Relaxed structures: LiHfIrGe

Shear strain was applied to LiHfIrGe between [001] and [110]. The strain is the decrease of the right angle between them, in hundredths of a radian. Only the atoms relaxed in the strained cells.

LiHfIrGe (F-43m), relaxed in BEEF-vdW (VASP):
{"group": "F-43m", "cell": {"a": 6.26}, "sites": [["Ge", "4d", 0.25, 0.25, 0.75], ["Hf", "4c", 0.25, 0.25, 0.25], ["Ir", "4b", 0, 0, 0.5], ["Li", "4a", 0, 0, 0]]}

LiHfIrGe (F-43m), +1.5% shear strain between [001] and [110], relaxed in r2SCAN (our DFT code):
{"group": "Cm", "cell": {"a": 7.563, "b": 4.398, "c": 4.398, "beta": 124.69}, "sites": [["Ge", "2a", 0.25, 0, 0.7509], ["Hf", "2a", 0.25, 0.5, 0.2501], ["Ir", "2a", 0.0001, 0.5, 0.5018], ["Li", "2a", 0.4999, 0.5, 0.9972]]}

LiHfIrGe (F-43m), +1.5% shear strain between [001] and [110], relaxed in PBEsol (our DFT code):
{"group": "Cm", "cell": {"a": 7.529, "b": 4.378, "c": 4.378, "beta": 124.69}, "sites": [["Ge", "2a", 0.25, 0.5, 0.2491], ["Hf", "2a", 0.25, 0, 0.75], ["Ir", "2a", 0.5, 0, 0.4983], ["Li", "2a", 0.0001, 0, 0.0027]]}

LiHfIrGe (F-43m), +1.5% shear strain between [001] and [110], relaxed in BEEF-vdW (VASP):
{"group": "Cm", "cell": {"a": 7.613, "b": 4.427, "c": 4.427, "beta": 124.69}, "sites": [["Ge", "2a", 0.25, 0.5, 0.2492], ["Hf", "2a", 0.25, 0, 0.7501], ["Ir", "2a", 0.5, 0, 0.4987], ["Li", "2a", 0.5, 0.5, 0.002]]}

LiHfIrGe (F-43m), +3% shear strain between [001] and [110], relaxed in r2SCAN (our DFT code):
{"group": "Cm", "cell": {"a": 7.51, "b": 4.398, "c": 4.398, "beta": 124.11}, "sites": [["Ge", "2a", 0.25, 0, 0.7517], ["Hf", "2a", 0.2502, 0.5, 0.2503], ["Ir", "2a", 0.0002, 0.5, 0.5037], ["Li", "2a", 0.4997, 0.5, 0.9943]]}

LiHfIrGe (F-43m), +3% shear strain between [001] and [110], relaxed in PBEsol (our DFT code):
{"group": "Cm", "cell": {"a": 7.475, "b": 4.378, "c": 4.378, "beta": 124.11}, "sites": [["Ge", "2a", 0.2501, 0.5, 0.2481], ["Hf", "2a", 0.2499, 0, 0.7499], ["Ir", "2a", 0.4998, 0, 0.4964], ["Li", "2a", 0.0003, 0, 0.0055]]}

LiHfIrGe (F-43m), +3% shear strain between [001] and [110], relaxed in BEEF-vdW (VASP):
{"group": "Cm", "cell": {"a": 7.559, "b": 4.427, "c": 4.427, "beta": 124.11}, "sites": [["Ge", "2a", 0.2501, 0.5, 0.2481], ["Hf", "2a", 0.2499, 0, 0.75], ["Ir", "2a", 0.4999, 0, 0.4969], ["Li", "2a", 0.0002, 0, 0.005]]}

LiHfIrGe (F-43m), +4.5% shear strain between [001] and [110], relaxed in r2SCAN (our DFT code):
{"group": "Cm", "cell": {"a": 7.456, "b": 4.398, "c": 4.399, "beta": 123.54}, "sites": [["Ge", "2a", 0.2499, 0, 0.7525], ["Hf", "2a", 0.2504, 0.5, 0.2506], ["Ir", "2a", 0.0005, 0.5, 0.5057], ["Li", "2a", 0.4993, 0.5, 0.9913]]}

LiHfIrGe (F-43m), +4.5% shear strain between [001] and [110], relaxed in PBEsol (our DFT code):
{"group": "Cm", "cell": {"a": 7.422, "b": 4.378, "c": 4.379, "beta": 123.54}, "sites": [["Ge", "2a", 0.2501, 0.5, 0.2472], ["Hf", "2a", 0.2497, 0, 0.7498], ["Ir", "2a", 0.4996, 0, 0.4945], ["Li", "2a", 0.0006, 0, 0.0084]]}

LiHfIrGe (F-43m), +4.5% shear strain between [001] and [110], relaxed in BEEF-vdW (VASP):
{"group": "Cm", "cell": {"a": 7.505, "b": 4.427, "c": 4.428, "beta": 123.54}, "sites": [["Ge", "2a", 0.25, 0.5, 0.2466], ["Hf", "2a", 0.2496, 0, 0.7497], ["Ir", "2a", 0.4995, 0, 0.4947], ["Li", "2a", 0.0009, 0, 0.0089]]}

LiHfIrGe (F-43m), +4.5% shear strain between [001] and [110], relaxed in LDA (VASP):
{"group": "Cm", "cell": {"a": 7.367, "b": 4.345, "c": 4.346, "beta": 123.54}, "sites": [["Ge", "2a", 0.2501, 0.5, 0.2466], ["Hf", "2a", 0.2497, 0, 0.7501], ["Ir", "2a", 0.4996, 0, 0.4948], ["Li", "2a", 0.0006, 0, 0.0084]]}
